Relaxed structures: CaMgSc2Zn4

One point defect at a time was put into CaMgSc2Zn4: Ca vacancy; Sc-on-Zn antisite (next to 3 Ca, 1 Mg, 4 Sc and 6 Zn). The perfect cell has 32 atoms. Its lattice was held, and the atoms relaxed.

CaMgSc2Zn4 (R-3m), relaxed in PBEsol:
{"group": "R-3m", "cell": {"a": 4.713, "c": 23.503}, "sites": [["Ca", "3a", 0, 0, 0], ["Mg", "3b", 0, 0, 0.5], ["Sc", "6c", 0, 0, 0.2459], ["Zn", "6c", 0, 0, 0.1257], ["Zn", "6c", 0, 0, 0.3805]]}

A neutral Ca vacancy in CaMgSc2Zn4 (R-3m), 32-atom cell, relaxed in r2SCAN:
{"group": "R-3m", "cell": {"a": 9.503, "c": 23.737}, "sites": [["Ca", "9e", 0, 0.5, 0], ["Mg", "3b", 0, 0, 0.5], ["Mg", "9d", 0, 0.5, 0.5], ["Sc", "6c", 0, 0, 0.2401], ["Sc", "18h", 0.0019, 0.5009, 0.244], ["Zn", "6c", 0, 0, 0.1119], ["Zn", "6c", 0, 0, 0.3836], ["Zn", "18h", 0.0073, 0.5037, 0.1269], ["Zn", "18h", 0.0648, 0.5324, 0.6333]]}

A neutral Ca vacancy in CaMgSc2Zn4 (R-3m), 32-atom cell, relaxed in PBEsol:
{"group": "R-3m", "cell": {"a": 9.427, "c": 23.503}, "sites": [["Ca", "9e", 0, 0.5, 0], ["Mg", "3b", 0, 0, 0.5], ["Mg", "9d", 0, 0.5, 0.5], ["Sc", "6c", 0, 0, 0.2415], ["Sc", "18h", 0.0024, 0.5012, 0.2443], ["Zn", "6c", 0, 0, 0.1128], ["Zn", "6c", 0, 0, 0.3824], ["Zn", "18h", 0.006, 0.503, 0.1269], ["Zn", "18h", 0.062, 0.531, 0.6329]]}

A neutral Sc-on-Zn antisite (next to 3 Ca, 1 Mg, 4 Sc and 6 Zn) in CaMgSc2Zn4 (R-3m), 32-atom cell, relaxed in r2SCAN:
{"group": "R3m", "cell": {"a": 9.503, "c": 23.737}, "sites": [["Ca", "3a", 0, 0, 0.4974], ["Ca", "9b", 0.1819, 0.3638, 0.8329], ["Mg", "3a", 0, 0, 0.9932], ["Mg", "9b", 0.0014, 0.5007, 0.0035], ["Sc", "3a", 0, 0, 0.2604], ["Sc", "3a", 0, 0, 0.7368], ["Sc", "3a", 0, 0, 0.8656], ["Sc", "9b", 0.0113, 0.5056, 0.2579], ["Sc", "9b", 0.1713, 0.3426, 0.077], ["Zn", "3a", 0, 0, 0.1022], ["Zn", "3a", 0, 0, 0.3742], ["Zn", "3a", 0, 0, 0.6209], ["Zn", "9b", 0.0068, 0.5034, 0.6231], ["Zn", "9b", 0.1691, 0.3382, 0.2197], ["Zn", "9b", 0.1715, 0.343, 0.7095], ["Zn", "9b", 0.1793, 0.3585, 0.4595]]}

A neutral Sc-on-Zn antisite (next to 3 Ca, 1 Mg, 4 Sc and 6 Zn) in CaMgSc2Zn4 (R-3m), 32-atom cell, relaxed in PBEsol:
{"group": "R3m", "cell": {"a": 9.427, "c": 23.503}, "sites": [["Ca", "3a", 0, 0, 0.5027], ["Ca", "9b", 0.0276, 0.5138, 0.5002], ["Mg", "3a", 0, 0, 0.0059], ["Mg", "9b", 0.1674, 0.3348, 0.3302], ["Sc", "3a", 0, 0, 0.1339], ["Sc", "3a", 0, 0, 0.2627], ["Sc", "3a", 0, 0, 0.7412], ["Sc", "9b", 0.0087, 0.5043, 0.2554], ["Sc", "9b", 0.1715, 0.3431, 0.0762], ["Zn", "3a", 0, 0, 0.3789], ["Zn", "3a", 0, 0, 0.6264], ["Zn", "3a", 0, 0, 0.8955], ["Zn", "9b", 0.0055, 0.5028, 0.1151], ["Zn", "9b", 0.0087, 0.5044, 0.6241], ["Zn", "9b", 0.0235, 0.5118, 0.8737], ["Zn", "9b", 0.1697, 0.3394, 0.7095]]}
